Relaxed structures: CoNi3Al4

In CoNi3Al4, one Co atom in 4 was replaced by Cu or Au. All runs used one cell of 32 atoms, in which the atoms and the lattice relaxed.

CoNi3Al4 (Pmmm), relaxed in r2SCAN:
{"group": "Pmmm", "cell": {"a": 2.821, "b": 4.056, "c": 8.128}, "sites": [["Al", "1b", 0.5, 0, 0], ["Al", "1d", 0.5, 0, 0.5], ["Al", "2t", 0.5, 0.5, 0.2485], ["Co", "1e", 0, 0.5, 0], ["Ni", "1g", 0, 0.5, 0.5], ["Ni", "2q", 0, 0, 0.2472]]}

CoNi3Al4 (Pmmm), relaxed in HSE06:
{"group": "Pmmm", "cell": {"a": 2.813, "b": 4.051, "c": 8.141}, "sites": [["Al", "1b", 0.5, 0, 0], ["Al", "1d", 0.5, 0, 0.5], ["Al", "2t", 0.5, 0.5, 0.2487], ["Co", "1e", 0, 0.5, 0], ["Ni", "1g", 0, 0.5, 0.5], ["Ni", "2q", 0, 0, 0.2435]]}

Cu substituting for Co in CoNi3Al4 (Pmmm), 1 in 4, relaxed in r2SCAN:
{"group": "Fmmm", "cell": {"a": 8.084, "b": 11.465, "c": 16.188}, "sites": [["Al", "16k", 0.25, 0.1254, 0.25], ["Al", "16m", 0, 0.1249, 0.3756], ["Al", "16m", 0, 0.1271, 0.1256], ["Al", "16o", 0.246, 0.1265, 0.5], ["Co", "4b", 0, 0, 0.5], ["Co", "8h", 0, 0.2499, 0.5], ["Cu", "4a", 0, 0, 0], ["Ni", "8c", 0, 0.25, 0.25], ["Ni", "8i", 0, 0, 0.2487], ["Ni", "16j", 0.25, 0.25, 0.1234], ["Ni", "16n", 0.2487, 0, 0.3752]]}

Cu substituting for Co in CoNi3Al4 (Pmmm), 1 in 4, relaxed in PBEsol:
{"group": "Fmmm", "cell": {"a": 8.08, "b": 11.464, "c": 16.18}, "sites": [["Al", "16k", 0.25, 0.1253, 0.25], ["Al", "16m", 0, 0.1248, 0.3758], ["Al", "16m", 0, 0.1271, 0.1255], ["Al", "16o", 0.2457, 0.1266, 0.5], ["Co", "4b", 0, 0, 0.5], ["Co", "8h", 0, 0.2496, 0], ["Cu", "4a", 0, 0, 0], ["Ni", "8c", 0, 0.25, 0.25], ["Ni", "8i", 0, 0, 0.2488], ["Ni", "16j", 0.25, 0.25, 0.1238], ["Ni", "16n", 0.2491, 0, 0.375]]}

Cu substituting for Co in CoNi3Al4 (Pmmm), 1 in 4, relaxed in HSE06:
{"group": "Fmmm", "cell": {"a": 8.075, "b": 11.462, "c": 16.21}, "sites": [["Al", "16k", 0.25, 0.1255, 0.25], ["Al", "16m", 0, 0.1248, 0.3753], ["Al", "16m", 0, 0.1279, 0.1259], ["Al", "16o", 0.2452, 0.1268, 0.5], ["Co", "4b", 0, 0, 0.5], ["Co", "8h", 0, 0.2484, 0.5], ["Cu", "4a", 0, 0, 0], ["Ni", "8c", 0, 0.25, 0.25], ["Ni", "8i", 0, 0, 0.248], ["Ni", "16j", 0.25, 0.25, 0.1215], ["Ni", "16n", 0.2481, 0, 0.3762]]}

Au substituting for Co in CoNi3Al4 (Pmmm), 1 in 4, spin-polarized, relaxed in r2SCAN:
{"group": "Fmmm", "cell": {"a": 8.164, "b": 11.51, "c": 16.331}, "sites": [["Al", "16k", 0.25, 0.1248, 0.25], ["Al", "16m", 0, 0.1249, 0.3753], ["Al", "16m", 0, 0.1296, 0.1298], ["Al", "16o", 0.2377, 0.1293, 0.5], ["Au", "4a", 0, 0, 0], ["Co", "4b", 0, 0, 0.5], ["Co", "8h", 0, 0.2444, 0], ["Ni", "8c", 0, 0.25, 0.25], ["Ni", "8i", 0, 0, 0.2486], ["Ni", "16j", 0.25, 0.25, 0.1248], ["Ni", "16n", 0.2474, 0, 0.3745]]}

Au substituting for Co in CoNi3Al4 (Pmmm), 1 in 4, spin-polarized, relaxed in PBEsol:
{"group": "Fmmm", "cell": {"a": 8.147, "b": 11.472, "c": 16.311}, "sites": [["Al", "16k", 0.25, 0.125, 0.25], ["Al", "16m", 0, 0.125, 0.3756], ["Al", "16m", 0, 0.1298, 0.1295], ["Al", "16o", 0.2372, 0.1296, 0.5], ["Au", "4a", 0, 0, 0], ["Co", "4b", 0, 0, 0.5], ["Co", "8h", 0, 0.2446, 0], ["Ni", "8c", 0, 0.25, 0.25], ["Ni", "8i", 0, 0, 0.249], ["Ni", "16j", 0.25, 0.25, 0.1242], ["Ni", "16n", 0.2473, 0, 0.3748]]}

Au substituting for Co in CoNi3Al4 (Pmmm), 1 in 4, spin-polarized, relaxed in HSE06 (doubtful):
{"group": "Fmmm", "cell": {"a": 8.161, "b": 11.655, "c": 16.311}, "sites": [["Al", "16k", 0.25, 0.1242, 0.25], ["Al", "16m", 0, 0.1242, 0.3738], ["Al", "16m", 0, 0.129, 0.1307], ["Al", "16o", 0.2386, 0.1289, 0.5], ["Au", "4a", 0, 0, 0], ["Co", "4b", 0, 0, 0.5], ["Co", "8h", 0, 0.2449, 0], ["Ni", "8c", 0, 0.25, 0.25], ["Ni", "8i", 0, 0, 0.2476], ["Ni", "16j", 0.25, 0.25, 0.1256], ["Ni", "16n", 0.2489, 0, 0.3747]]}
